Relaxed structures: ZnSO4

In ZnSO4 at 1.5 GPa, every Zn atom was replaced by Mg, Mn, Cu or Cd. Each began in the structure of ZnSO4, and the atoms and the lattice relaxed at 1.5 GPa within its symmetry.

ZnSO4 (F-43m), at 1.5 GPa, relaxed in r2SCAN (VASP):
{"group": "F-43m", "cell": {"a": 7.732}, "sites": [["O", "16e", 0.1087, 0.1087, 0.1087], ["S", "4a", 0, 0, 0], ["Zn", "4c", 0.25, 0.25, 0.25]]}

MgSO4 (F-43m), at 1.5 GPa, relaxed in r2SCAN (VASP):
{"group": "F-43m", "cell": {"a": 7.724}, "sites": [["Mg", "4c", 0.25, 0.25, 0.25], ["O", "16e", 0.1088, 0.1088, 0.1088], ["S", "4a", 0, 0, 0]]}

MgSO4 (F-43m), at 1.5 GPa, relaxed in PBEsol (Quantum ESPRESSO):
{"group": "F-43m", "cell": {"a": 7.772}, "sites": [["Mg", "4c", 0.25, 0.25, 0.25], ["O", "16e", 0.1092, 0.1092, 0.1092], ["S", "4a", 0, 0, 0]]}

MnSO4 (F-43m), at 1.5 GPa, spin-polarized, relaxed in r2SCAN (VASP):
{"group": "F-43m", "cell": {"a": 7.945}, "sites": [["Mn", "4c", 0.25, 0.25, 0.25], ["O", "16e", 0.1061, 0.1061, 0.1061], ["S", "4a", 0, 0, 0]]}

MnSO4 (F-43m), at 1.5 GPa, spin-polarized, relaxed in PBEsol (Quantum ESPRESSO):
{"group": "F-43m", "cell": {"a": 7.932}, "sites": [["Mn", "4c", 0.25, 0.25, 0.25], ["O", "16e", 0.1073, 0.1073, 0.1073], ["S", "4a", 0, 0, 0]]}

CuSO4 (F-43m), at 1.5 GPa, spin-polarized, relaxed in r2SCAN (VASP):
{"group": "F-43m", "cell": {"a": 7.741}, "sites": [["Cu", "4c", 0.25, 0.25, 0.25], ["O", "16e", 0.1088, 0.1088, 0.1088], ["S", "4a", 0, 0, 0]]}

CuSO4 (F-43m), at 1.5 GPa, spin-polarized, relaxed in PBEsol (Quantum ESPRESSO):
{"group": "F-43m", "cell": {"a": 7.766}, "sites": [["Cu", "4c", 0.25, 0.25, 0.25], ["O", "16e", 0.1095, 0.1095, 0.1095], ["S", "4a", 0, 0, 0]]}

CdSO4 (F-43m), at 1.5 GPa, relaxed in r2SCAN (VASP):
{"group": "F-43m", "cell": {"a": 8.244}, "sites": [["Cd", "4c", 0.25, 0.25, 0.25], ["O", "16e", 0.1022, 0.1022, 0.1022], ["S", "4a", 0, 0, 0]]}

CdSO4 (F-43m), at 1.5 GPa, relaxed in PBEsol (Quantum ESPRESSO):
{"group": "F-43m", "cell": {"a": 8.242}, "sites": [["Cd", "4c", 0.25, 0.25, 0.25], ["O", "16e", 0.1031, 0.1031, 0.1031], ["S", "4a", 0, 0, 0]]}
